Computed properties of PtPd2NiSi2 (P-4m2)

The starting structure is that of Pt2Si (I4/mmm), with 1/2 of the Pt replaced by Pd and 1/4 of the Pt replaced by Ni in one ordered arrangement.

Structure relaxed by PBEsol in the program GPAW. Relaxed separately: the machine-learned potential PET-OMat-S.

Computing times, on virtual CPUs of a shared server
Method | k-points | One run
PBEsol (GPAW) | 9×9×7 | 3 min on 2 CPUs
r2SCAN (VASP) | 9×9×7 | not given
PET-OMat-S | n/a | under 1 s on 1 CPU
One run is the wall time to compute the 6-atom cell from scratch, at fixed geometry with those k-points, plus any analysis of its bands, orbitals and charges, which differs between methods.

The density of states is a broadened average over interpolated bands, and can be 20% or more from the value at the Fermi level itself. The properties listed below are for a state with no moment on Ni.

data_PtPd2NiSi2
_symmetry_space_group_name_H-M 'P-4m2'
_symmetry_Int_Tables_number 115
_cell_length_a 3.978
_cell_length_b 3.978
_cell_length_c 5.505
_cell_angle_alpha 90
_cell_angle_beta 90
_cell_angle_gamma 90
loop_
_atom_site_label
_atom_site_fract_x
_atom_site_fract_y
_atom_site_fract_z
Si1 0.5 0 0.2606
Ni1 0 0 0.5
Pd1 0 0 0
Pd2 0.5 0.5 0.5
Pt1 0.5 0.5 0

Property | PBEsol | PET-OMat-S
Formation energy (eV/atom) | −0.582 | −0.570
Volume per atom (Å³) | 14.52 | 14.96
Bulk modulus (GPa) | n/a | 169
Density of states at E_F (states/eV per atom) | 0.51 | n/a

It has no band gap in PBEsol.

At 0 K, PET-OMat-S finds no imaginary vibration in a supercell of 48 atoms.